Trigonal H4PbAsCl3 from first principles

H4PbAsCl3 was built from H4SnNBr3 (R3) by replacing Br by Cl, then replacing Sn by Pb, then replacing N by As.

The geometry is from PBEsol (VASP, 520 eV cutoff) under symmetry constraints. Single-point runs followed with the hybrid HSE06 (VASP). Values from the machine-learned potential PET-MAD-S 1.6+D3(BJ) follow a separate relaxation.

Computing times, on virtual CPUs of a shared Intel Xeon server
Method | k-points | One run
PBEsol (VASP) | 5×5×5 | not given
r2SCAN (GPAW) | 5×5×5 | 2.1 min on 8 CPUs
SCAN+rVV10 (VASP) | 5×5×5 | not given
HSE06 (VASP) | 3×3×3 | not given
PET-MAD-S 1.6+D3(BJ) | n/a | under 1 s on 1 CPU
One run is the wall time to compute the 9-atom cell from scratch, at fixed geometry with those k-points, plus any analysis of its bands, orbitals and charges, which differs between methods.

A machine-learned potential finds that this structure, once disturbed, distorts and gains at least 12 meV per atom. Spin-orbit coupling is left out of the properties listed below, though the crystal holds Pb.

Band gap (eV): PBEsol gives 1.91, HSE06 gives 2.70
Formation energy (eV/atom): PBEsol gives −0.457, PET-MAD-S 1.6+D3(BJ) gives −0.568
Volume per atom (Å³): PBEsol gives 20.01, PET-MAD-S 1.6+D3(BJ) gives 20.36
Harmonic-mean electron mass (m_e): PBEsol gives 0.317
Harmonic-mean hole mass (m_e): PBEsol gives 0.20
Highest TO phonon at Γ (cm⁻¹): PBEsol gives 2248, PET-MAD-S 1.6+D3(BJ) gives 2440

In PBEsol the gap is direct; the valence edge is mainly Cl p and Pb s; the conduction edge is mainly Pb p.

At 0 K, PBEsol finds it unstable, with imaginary vibration at the zone centre (down to 114i cm⁻¹).

The crystal is trigonal (R3). Its primitive cell in POSCAR format:
H4PbAsCl3
1.0
3.9189 2.2626 3.3843
-3.9189 2.2626 3.3843
0 -4.5252 3.3843
H As Cl Pb
4 1 3 1
Direct
0.1184 0.1184 0.1184
0.1088 0.738 0.9322
0.9322 0.1088 0.738
0.738 0.9322 0.1088
0.97 0.97 0.97
0.9575 0.4378 0.4618
0.4618 0.9575 0.4378
0.4378 0.4618 0.9575
0.4588 0.4588 0.4588